Relaxed structures: InGaSeTe

In InGaSeTe, one Se atom in 8 (next to 3 In) was replaced by N, As or Bi. All runs used one cell of 32 atoms, in which the atoms and the lattice relaxed.

InGaSeTe (P3m1), relaxed in PBE+D3(BJ) (VASP):
{"group": "P3m1", "cell": {"a": 4.055, "c": 16.843}, "sites": [["Ga", "1c", "2/3", "1/3", 0.6801], ["Ga", "1c", "2/3", "1/3", 0.8255], ["In", "1b", "1/3", "2/3", 0.1719], ["In", "1b", "1/3", "2/3", 0.337], ["Se", "1b", "1/3", "2/3", 0.8874], ["Se", "1c", "2/3", "1/3", 0.4133], ["Te", "1b", "1/3", "2/3", 0.6041], ["Te", "1c", "2/3", "1/3", 0.0806]]}

N substituting for Se (next to 3 In) in InGaSeTe (P3m1), 1 in 8, spin-polarized, relaxed in PBE+D3(BJ) (VASP):
{"group": "P3m1", "cell": {"a": 7.997, "c": 16.696}, "sites": [["Ga", "1a", 0, 0, 0.1754], ["Ga", "1a", 0, 0, 0.3217], ["Ga", "3d", 0.0002, 0.5001, 0.3227], ["Ga", "3d", 0.0002, 0.5001, 0.1761], ["In", "1c", "2/3", "1/3", 0.6604], ["In", "1c", "2/3", "1/3", 0.8267], ["In", "3d", 0.1466, 0.2932, 0.6532], ["In", "3d", 0.1658, 0.3316, 0.8212], ["N", "1a", 0, 0, 0.6117], ["Se", "1c", "2/3", "1/3", 0.1114], ["Se", "3d", 0.0015, 0.5008, 0.5856], ["Se", "3d", 0.1668, 0.3335, 0.1113], ["Te", "1a", 0, 0, 0.9209], ["Te", "1c", "2/3", "1/3", 0.4001], ["Te", "3d", 0.0039, 0.5019, 0.9199], ["Te", "3d", 0.166, 0.3319, 0.4006]]}

As substituting for Se (next to 3 In) in InGaSeTe (P3m1), 1 in 8, spin-polarized, relaxed in PBE+D3(BJ) (VASP):
{"group": "P3m1", "cell": {"a": 8.128, "c": 16.584}, "sites": [["As", "1a", 0, 0, 0.5757], ["Ga", "1a", 0, 0, 0.1742], ["Ga", "1a", 0, 0, 0.3221], ["Ga", "3d", 0.0003, 0.5001, 0.3227], ["Ga", "3d", 0.0004, 0.5002, 0.1745], ["In", "1c", "2/3", "1/3", 0.6613], ["In", "1c", "2/3", "1/3", 0.8292], ["In", "3d", 0.1579, 0.3159, 0.6583], ["In", "3d", 0.1672, 0.3345, 0.8267], ["Se", "1c", "2/3", "1/3", 0.1119], ["Se", "3d", 0.0018, 0.5009, 0.5883], ["Se", "3d", 0.1667, 0.3335, 0.1114], ["Te", "1a", 0, 0, 0.9199], ["Te", "1c", "2/3", "1/3", 0.399], ["Te", "3d", 0.0014, 0.5007, 0.9211], ["Te", "3d", 0.1663, 0.3325, 0.3992]]}

Bi substituting for Se (next to 3 In) in InGaSeTe (P3m1), 1 in 8, spin-polarized, relaxed in PBE+D3(BJ) (VASP):
{"group": "P3m1", "cell": {"a": 8.133, "c": 16.909}, "sites": [["Bi", "1a", 0, 0, 0.5625], ["Ga", "1a", 0, 0, 0.1725], ["Ga", "1a", 0, 0, 0.3174], ["Ga", "3d", 0.5002, 0.0005, 0.1724], ["Ga", "3d", 0.5012, 0.0024, 0.3175], ["In", "1c", "2/3", "1/3", 0.6655], ["In", "1c", "2/3", "1/3", 0.8308], ["In", "3d", 0.1615, 0.3231, 0.6666], ["In", "3d", 0.1679, 0.3358, 0.8311], ["Se", "1c", "2/3", "1/3", 0.1107], ["Se", "3d", 0.0025, 0.5013, 0.5936], ["Se", "3d", 0.1668, 0.3337, 0.111], ["Te", "1a", 0, 0, 0.9217], ["Te", "1c", "2/3", "1/3", 0.395], ["Te", "3d", 0.1674, 0.3347, 0.3924], ["Te", "3d", 0.5004, 0.0008, 0.9232]]}
